Computed properties of Cd5Se4Te (C2/m)

Cd5Se4Te was built from Pb5Se4Te (C2/m; itself made from PbSe by substitution) by replacing Pb by Cd.

The geometry is from PBEsol (GPAW, 550 eV cutoff) under symmetry constraints. Values from the machine-learned potential PET-OMat-S follow a separate relaxation.

Computing times, on virtual CPUs of a shared server
Method | k-points | One run
PBEsol (GPAW) | 7×7×7 | 5.4 min on 8 CPUs
PET-OMat-S | n/a | under 1 s on 1 CPU
One run is the wall time to compute the 10-atom cell from scratch, at fixed geometry with those k-points, plus any analysis of its bands, orbitals and charges, which differs between methods.

The density of states is a broadened average over interpolated bands, and can be 20% or more from the value at the Fermi level itself. The orbitals' densities at the program's own Fermi level add up to more than the PBEsol density of states. Two such values in three are over 10% too low, and some by half.

data_Cd5Se4Te
_symmetry_space_group_name_H-M 'C2/m'
_symmetry_Int_Tables_number 12
_cell_length_a 13.429
_cell_length_b 3.995
_cell_length_c 9.923
_cell_angle_alpha 90
_cell_angle_beta 119.61
_cell_angle_gamma 90
loop_
_atom_site_label
_atom_site_fract_x
_atom_site_fract_y
_atom_site_fract_z
Se1 0.3991 0 0.0944
Se2 0.1989 0 0.2955
Te1 0 0 0.5
Cd1 0 0 0
Cd2 0.7971 0 0.1876
Cd3 0.3906 0 0.607

Property | PBEsol | PET-OMat-S
Formation energy (eV/atom) | −0.422 | −0.437
Volume per atom (Å³) | 23.14 | 24.83
Bulk modulus (GPa) | n/a | 53
Density of states at E_F (states/eV per atom) | 0.19 | n/a

It has no band gap in PBEsol, and the states at the Fermi level are mainly Se p and Te p.

At 0 K, PET-OMat-S finds a vibration that is very soft or unstable.